Crystal record: Sc2MnTeO8 (Cmmm)

The starting structure is a calculated one from the Alexandria database (agm004900808).

Method
The geometry is from r2SCAN (VASP, 520 eV cutoff) under symmetry constraints. Single-point runs followed with the hybrid HSE06 (VASP). Values from PBEsol (GPAW) follow a separate relaxation.

Computing times, on virtual CPUs of a shared Intel Xeon server
Method | k-points | One run
r2SCAN (VASP) | 5×5×4 | not given
PBEsol (GPAW) | 5×5×4 | 2.7 min on 8 CPUs
LAK (VASP) | 5×5×4 | not given
ωB97X (VASP) | 3×3×2 | not given
HSE06 (VASP) | 3×3×2 | not given
PBEsol+DMFT (w2dynamics) | 8×8×6 | not given
One run is the wall time to compute the 12-atom cell from scratch, at fixed geometry with those k-points, plus any analysis of its bands, orbitals and charges, which differs between methods. DMFT's k-points and times are for primitive cells, which can have fewer atoms, and one run covers its bands and all the iterations of its loop.

Spin-orbit coupling is left out of the properties listed below, though the crystal holds Te. The formation energy's elemental references include antiferromagnetic fcc Mn. The spins were started parallel, and another order may lie lower.

Structure
The crystal is orthorhombic (Cmmm). Its primitive cell in POSCAR format:
Sc2MnTeO8
1.0
3.252 -3.4013 0
3.252 3.4013 0
0 0 6.1117
O Sc Mn Te
8 2 1 1
Direct
0.286 0.286 0
0.714 0.714 0
0.2911 0.2911 0.5
0.7089 0.7089 0.5
0.8185 0.1815 0.2529
0.1815 0.8185 0.7471
0.1815 0.8185 0.2529
0.8185 0.1815 0.7471
0.5 0.5 0.241
0.5 0.5 0.759
0 0 0
0 0 0.5

Properties
Method | Band gap (eV) | Formation energy (eV/atom) | Spin moment per atom (μB) | Volume per atom (Å³)
r2SCAN | 1.11 | −2.501 | 0.25 | 11.27
HSE06 | 2.10 | n/a | 0.25 | n/a
PBEsol | 0.50 | −2.286 | 0.25 | 11.16

In r2SCAN the valence edge is mainly O p and Mn d; the conduction edge is mainly Mn d. In VASP, PBEsol gives a band gap of 0.42 eV (while in GPAW it gives 0.50 eV). ωB97X typically makes a semiconductor's gap 4.2 eV too wide. The hybrid ωB97X in the program VASP disagrees on the band gap, giving 7.17 eV. TASK in the program GPAW has no result, as it didn't converge within the allowed steps. Dynamical mean-field theory (PBEsol+DMFT in w2dynamics; U = 6.8 eV and J = 0.76 eV on Mn d; a static U of 8 eV on O p and 2 eV on Te p) describes the paramagnet at 600 K. Such results depend on U and J, and a gap is typically 0.6 eV off. The paramagnet is an insulator, whose states are 52% Mn d just below the gap and 67% just above. It has a gap of about 2.3 eV and unscreened d moments of up to 3.0 μB.

Stability
At 0 K, PBEsol in the program VASP finds no imaginary vibration at the zone centre.